Relaxed structures: Au2Zn3

Films of Au2Zn3 with (100) faces were cut to different thicknesses. Each has the bulk's composition, and bare surfaces. The in-plane lattice was held at the bulk's, and all atoms relaxed.

Au2Zn3 (Fdd2), relaxed in r2SCAN:
{"group": "Fdd2", "cell": {"a": 9.297, "b": 13.211, "c": 5.007}, "sites": [["Au", "16b", 0.0333, 0.3038, 0.4993], ["Zn", "8a", 0, 0, 0.9275], ["Zn", "16b", 0.0455, 0.4004, 0.9662]]}

Au2Zn3 (Fdd2), relaxed in PBEsol:
{"group": "Fdd2", "cell": {"a": 9.203, "b": 13.163, "c": 4.983}, "sites": [["Au", "16b", 0.0305, 0.3033, 0.5001], ["Zn", "8a", 0, 0, 0.9287], ["Zn", "16b", 0.0436, 0.4008, 0.9648]]}

Au2Zn3 (Fdd2), relaxed in r2SCAN+D4:
{"group": "Fdd2", "cell": {"a": 9.246, "b": 13.157, "c": 4.993}, "sites": [["Au", "16b", 0.0332, 0.3037, 0.4996], ["Zn", "8a", 0, 0, 0.9267], ["Zn", "16b", 0.0453, 0.4004, 0.9663]]}

The (100) surface of Au2Zn3 (Fdd2), 4.6 Å film, relaxed in r2SCAN:
10
Lattice="7.0634 -0.0028 0 -1.7728 4.6826 0 0 0 16.1031" pbc="T T F"
Zn 1.236 0.584 6.798
Au 3.723 1.588 6.804
Au 1.467 3.357 6.804
Zn 3.954 4.361 6.798
Zn -0.937 2.474 6.893
Zn 3.482 0.131 9.211
Au 5.885 1.015 9.299
Zn 1.309 2.021 9.305
Zn 3.881 2.924 9.305
Au -0.695 3.93 9.299

The (100) surface of Au2Zn3 (Fdd2), 4.6 Å film, relaxed in PBEsol:
10
Lattice="7.0372 0 0 -1.7644 4.6605 0 0 0 16.1031" pbc="T T F"
Zn 1.233 0.599 6.833
Zn 3.94 4.325 6.832
Au 3.703 1.574 6.857
Zn -0.932 2.462 6.894
Au 1.47 3.35 6.857
Zn 3.469 0.132 9.209
Au 5.871 1.02 9.246
Au -0.698 3.904 9.246
Zn 1.303 1.995 9.271
Zn 3.87 2.929 9.271

The (100) surface of Au2Zn3 (Fdd2), 4.6 Å film, relaxed in r2SCAN+D4:
10
Lattice="7.0364 -0.0053 0 -1.7677 4.6692 0 0 0 16.1031" pbc="T T F"
Zn 1.225 0.582 6.794
Au 3.707 1.579 6.803
Au 1.462 3.349 6.803
Zn 3.943 4.346 6.794
Zn -0.934 2.467 6.889
Zn 3.468 0.129 9.214
Au 5.864 1.012 9.3
Zn 1.309 2.014 9.309
Zn 3.86 2.914 9.309
Au -0.696 3.916 9.3

The (100) surface of Au2Zn3 (Fdd2), 6.9 Å film, relaxed in r2SCAN:
15
Lattice="7.0634 -0.0028 0 -1.7728 4.6826 0 0 0 18.4036" pbc="T T F"
Zn 1.782 0.811 6.743
Zn -0.333 2.36 6.657
Au 4.256 1.745 6.789
Zn 4.42 4.505 6.829
Au 1.941 3.546 7.024
Au -0.743 3.948 8.819
Zn 3.848 3.099 9.129
Zn 3.366 0.436 9.202
Zn 1.241 2.112 9.275
Au 5.892 1.106 9.584
Au 2.374 3.71 11.38
Au 1.833 0.828 11.614
Zn -0.118 2.787 11.575
Zn 4.305 1.766 11.661
Zn 4.864 4.327 11.747

The (100) surface of Au2Zn3 (Fdd2), 6.9 Å film, relaxed in PBEsol:
15
Lattice="7.0372 0 0 -1.7644 4.6605 0 0 0 18.4036" pbc="T T F"
Zn -0.362 2.36 6.728
Zn 1.749 0.789 6.767
Au 4.21 1.718 6.851
Zn 4.407 4.473 6.866
Au 1.93 3.522 7.03
Au -0.748 3.943 8.883
Zn 3.821 3.088 9.148
Zn 3.359 0.421 9.202
Zn 1.247 2.114 9.255
Au 5.869 1.12 9.52
Au 2.377 3.691 11.374
Zn -0.109 2.763 11.537
Au 1.863 0.829 11.553
Zn 4.322 1.763 11.637
Zn 4.863 4.338 11.676

The (100) surface of Au2Zn3 (Fdd2), 6.9 Å film, relaxed in r2SCAN+D4:
15
Lattice="7.0364 -0.0053 0 -1.7677 4.6692 0 0 0 18.4036" pbc="T T F"
Zn 1.759 0.798 6.748
Zn -0.344 2.363 6.667
Au 4.227 1.733 6.797
Zn 4.408 4.488 6.833
Au 1.931 3.533 7.03
Au -0.741 3.934 8.841
Zn 3.829 3.085 9.131
Zn 3.353 0.434 9.202
Zn 1.241 2.105 9.272
Au 5.87 1.099 9.562
Au 2.366 3.698 11.373
Au 1.838 0.828 11.606
Zn -0.122 2.773 11.57
Zn 4.307 1.763 11.656
Zn 4.846 4.328 11.737

The (100) surface of Au2Zn3 (Fdd2), 9.2 Å film, relaxed in r2SCAN:
20
Lattice="7.0634 -0.0028 0 -1.7728 4.6826 0 0 0 20.7042" pbc="T T F"
Zn 1.416 0.539 6.733
Zn 4.186 4.364 6.686
Au 3.926 1.542 6.775
Zn -0.741 2.463 6.773
Au 1.683 3.324 6.912
Zn 3.655 3.002 9.034
Zn 3.253 0.219 9.075
Zn 1.107 2.009 9.18
Au 5.726 1.041 9.257
Au -0.906 3.881 9.287
Au 2.194 1.043 11.447
Au 2.626 3.88 11.418
Zn 4.639 2.008 11.525
Zn 6.785 0.217 11.629
Zn 0.124 3.003 11.67
Au 5.215 3.323 13.793
Au 0.394 1.543 13.93
Zn 2.791 2.461 13.931
Zn 4.947 0.538 13.972
Zn 0.654 4.366 14.018

The (100) surface of Au2Zn3 (Fdd2), 9.2 Å film, relaxed in PBEsol:
20
Lattice="7.0372 0 0 -1.7644 4.6605 0 0 0 20.7042" pbc="T T F"
Zn 1.442 0.541 6.775
Au 3.936 1.527 6.84
Zn -0.705 2.443 6.821
Zn 4.213 4.331 6.76
Au 1.716 3.314 6.943
Zn 3.214 0.208 9.099
Zn 3.604 2.986 9.076
Zn 1.073 2.011 9.176
Au 5.675 1.052 9.279
Au -0.941 3.877 9.278
Au 2.156 1.052 11.425
Au 2.578 3.877 11.426
Zn 4.592 2.011 11.528
Zn 6.732 0.208 11.605
Zn 0.086 2.986 11.628
Au 5.235 3.314 13.762
Zn 4.961 0.541 13.929
Au 0.418 1.527 13.864
Zn 2.814 2.443 13.883
Zn 0.694 4.331 13.944

The (100) surface of Au2Zn3 (Fdd2), 9.2 Å film, relaxed in r2SCAN+D4:
20
Lattice="7.0364 -0.0053 0 -1.7677 4.6692 0 0 0 20.7042" pbc="T T F"
Zn 1.406 0.539 6.75
Zn 4.178 4.346 6.699
Au 3.911 1.532 6.789
Zn -0.737 2.457 6.784
Au 1.68 3.315 6.93
Zn 3.636 2.989 9.04
Zn 3.235 0.221 9.086
Zn 1.104 2.007 9.193
Au 5.704 1.035 9.253
Au -0.908 3.869 9.297
Au 2.61 3.866 11.408
Au 2.185 1.038 11.451
Zn 4.622 2.005 11.511
Zn 6.753 0.218 11.619
Zn 0.118 2.992 11.664
Au 5.199 3.312 13.774
Au 0.393 1.534 13.915
Zn 2.781 2.454 13.92
Zn 4.924 0.536 13.954
Zn 0.66 4.348 14.006
